Relaxed structures: Hg3Zn5S8

In Hg3Zn5S8, a fraction x of the Hg atoms was replaced by Cd. Every composition used one cell of 16 atoms with 3 of these sites, and the atoms and the lattice relaxed.

Hg3Zn5S8 (Pm), relaxed in PBE+D3(BJ) (SIESTA):
{"group": "Pm", "cell": {"a": 6.847, "b": 3.919, "c": 12.789, "beta": 90.38}, "sites": [["Hg", "1a", 0.14, 0, 0.2406], ["Hg", "1a", 0.1536, 0, 0.7577], ["Hg", "1b", 0.355, 0.5, 0.4995], ["S", "1a", 0.1534, 0, 0.5598], ["S", "1a", 0.1688, 0, 0.0432], ["S", "1a", 0.8032, 0, 0.3175], ["S", "1a", 0.8085, 0, 0.8199], ["S", "1b", 0.3426, 0.5, 0.3029], ["S", "1b", 0.3573, 0.5, 0.8181], ["S", "1b", 0.675, 0.5, 0.0653], ["S", "1b", 0.6969, 0.5, 0.5704], ["Zn", "1a", 0.8306, 0, 0.0023], ["Zn", "1a", 0.835, 0, 0.5012], ["Zn", "1b", 0.348, 0.5, 0.0001], ["Zn", "1b", 0.6612, 0.5, 0.2485], ["Zn", "1b", 0.6707, 0.5, 0.753]]}

CdHg2Zn5S8 (Pm), relaxed in PBE+D3(BJ) (SIESTA):
{"group": "Pm", "cell": {"a": 6.85, "b": 3.912, "c": 12.778, "beta": 90.13}, "sites": [["Cd", "1a", 0.1616, 0, 0.7553], ["Hg", "1a", 0.1417, 0, 0.2428], ["Hg", "1b", 0.3532, 0.5, 0.5018], ["S", "1a", 0.1481, 0, 0.5592], ["S", "1a", 0.1676, 0, 0.0446], ["S", "1a", 0.8023, 0, 0.3168], ["S", "1a", 0.8158, 0, 0.8187], ["S", "1b", 0.3438, 0.5, 0.3044], ["S", "1b", 0.3577, 0.5, 0.8179], ["S", "1b", 0.6733, 0.5, 0.064], ["S", "1b", 0.6941, 0.5, 0.5708], ["Zn", "1a", 0.8298, 0, 0.5007], ["Zn", "1a", 0.8306, 0, 0.0009], ["Zn", "1b", 0.3457, 0.5, 0.0003], ["Zn", "1b", 0.6611, 0.5, 0.2473], ["Zn", "1b", 0.6737, 0.5, 0.7543]]}

Cd2HgZn5S8 (Pm), relaxed in PBE+D3(BJ) (SIESTA):
{"group": "Pm", "cell": {"a": 6.843, "b": 3.908, "c": 12.78, "beta": 90.1}, "sites": [["Cd", "1a", 0.1514, 0, 0.2424], ["Cd", "1a", 0.1601, 0, 0.7564], ["Hg", "1b", 0.3491, 0.5, 0.5018], ["S", "1a", 0.1459, 0, 0.5604], ["S", "1a", 0.1652, 0, 0.0454], ["S", "1a", 0.8098, 0, 0.3157], ["S", "1a", 0.8138, 0, 0.819], ["S", "1b", 0.3465, 0.5, 0.3042], ["S", "1b", 0.3569, 0.5, 0.8184], ["S", "1b", 0.6708, 0.5, 0.064], ["S", "1b", 0.6918, 0.5, 0.5698], ["Zn", "1a", 0.8281, 0, 0.0015], ["Zn", "1a", 0.8288, 0, 0.4994], ["Zn", "1b", 0.3433, 0.5, 0.0009], ["Zn", "1b", 0.6659, 0.5, 0.2475], ["Zn", "1b", 0.6727, 0.5, 0.7533]]}

Cd3Zn5S8 (Pm), relaxed in PBE+D3(BJ) (SIESTA):
{"group": "Pm", "cell": {"a": 6.833, "b": 3.903, "c": 12.785, "beta": 90.16}, "sites": [["Cd", "1a", 0.153, 0, 0.2428], ["Cd", "1a", 0.1626, 0, 0.7563], ["Cd", "1b", 0.3415, 0.5, 0.4999], ["S", "1a", 0.1456, 0, 0.5604], ["S", "1a", 0.1659, 0, 0.0459], ["S", "1a", 0.8121, 0, 0.3162], ["S", "1a", 0.8149, 0, 0.8181], ["S", "1b", 0.3488, 0.5, 0.3046], ["S", "1b", 0.3578, 0.5, 0.8197], ["S", "1b", 0.6725, 0.5, 0.0644], ["S", "1b", 0.685, 0.5, 0.5689], ["Zn", "1a", 0.8263, 0, 0.5003], ["Zn", "1a", 0.8289, 0, 0.0006], ["Zn", "1b", 0.3445, 0.5, 0.0019], ["Zn", "1b", 0.6687, 0.5, 0.248], ["Zn", "1b", 0.6719, 0.5, 0.7521]]}
